Relaxed structures: YGaAlN3

Films of YGaAlN3 with (100) faces were cut to different thicknesses. Each has the bulk's composition, and bare surfaces. Indices refer to the conventional cell of the ordered crystal (P21). The in-plane lattice was held at the bulk's, and all atoms relaxed.

The (100) surface of YGaAlN3 (P21), 5.1 Å film, relaxed in PBE (Quantum ESPRESSO):
12
Lattice="5.2247 0 0 0 5.9103 0 0 0 16.4848" pbc="T T F"
Y 5.063 4.053 6.308
N 2.032 3.901 6.618
N 4.48 2.009 6.692
Al 2.69 2.225 7.021
N 1.933 0.981 8.178
Ga 2.548 4.986 8.232
Ga 5.161 1.034 8.253
N 4.546 5.039 8.306
Al 0.077 3.795 9.464
N 1.868 4.011 9.792
N 4.644 2.119 9.867
Y 2.45 1.966 10.177

The (100) surface of YGaAlN3 (P21), 10.2 Å film, relaxed in PBE (Quantum ESPRESSO):
24
Lattice="5.2247 0 0 0 5.9103 0 0 0 21.5711" pbc="T T F"
Y 5.079 4.043 6.481
N 4.479 1.938 6.557
Al 2.689 2.12 6.819
N 2.046 3.831 6.751
N 1.904 0.927 7.971
Ga 5.167 1.041 8.142
Ga 2.545 5.014 8.266
N 4.533 5.066 8.41
N 4.834 2.172 9.799
Y 2.433 2.136 9.868
Al 5.172 4.083 9.933
N 1.837 4.318 9.994
N 4.449 4.711 11.577
Al 2.559 4.946 11.638
Y 5.045 0.983 11.703
N 2.222 0.947 11.773
N 1.92 3.964 13.161
Ga 5.157 4.015 13.305
Ga 2.555 2.078 13.429
N 4.516 2.192 13.6
Al 0.077 0.999 14.753
N 4.658 5.198 14.821
N 1.866 1.181 15.014
Y 2.467 4.987 15.09

The (100) surface of YGaAlN3 (P21), 15.3 Å film, relaxed in PBE (Quantum ESPRESSO):
36
Lattice="5.2247 0 0 0 5.9103 0 0 0 26.6575" pbc="T T F"
Y 5.077 4.036 6.453
N 4.483 1.942 6.612
N 2.057 3.848 6.69
Al 2.691 2.137 6.851
N 1.914 0.941 8.012
Ga 5.169 1.026 8.186
Ga 2.55 5.004 8.226
N 4.539 5.04 8.389
Y 2.431 2.093 9.937
N 4.838 2.133 9.87
Al 5.173 4.058 9.913
N 1.843 4.289 9.936
N 4.44 4.714 11.541
Al 2.558 4.92 11.562
Y 5.054 0.966 11.819
N 2.212 0.888 11.869
N 1.887 3.913 13.018
Ga 5.162 3.993 13.223
Ga 2.549 2.136 13.435
N 4.499 2.216 13.639
Y 2.441 5.162 14.838
N 4.824 5.241 14.788
Al 5.17 1.209 15.095
N 1.828 1.415 15.117
N 4.455 1.84 16.722
Al 2.56 2.07 16.745
Y 5.043 4.036 16.721
N 2.226 3.996 16.787
N 1.927 1.089 18.268
Ga 5.163 1.125 18.431
Ga 2.556 5.103 18.472
N 4.526 5.188 18.645
Al 0.078 3.992 19.807
N 4.669 2.281 19.967
N 1.871 4.186 20.045
Y 2.465 2.093 20.204
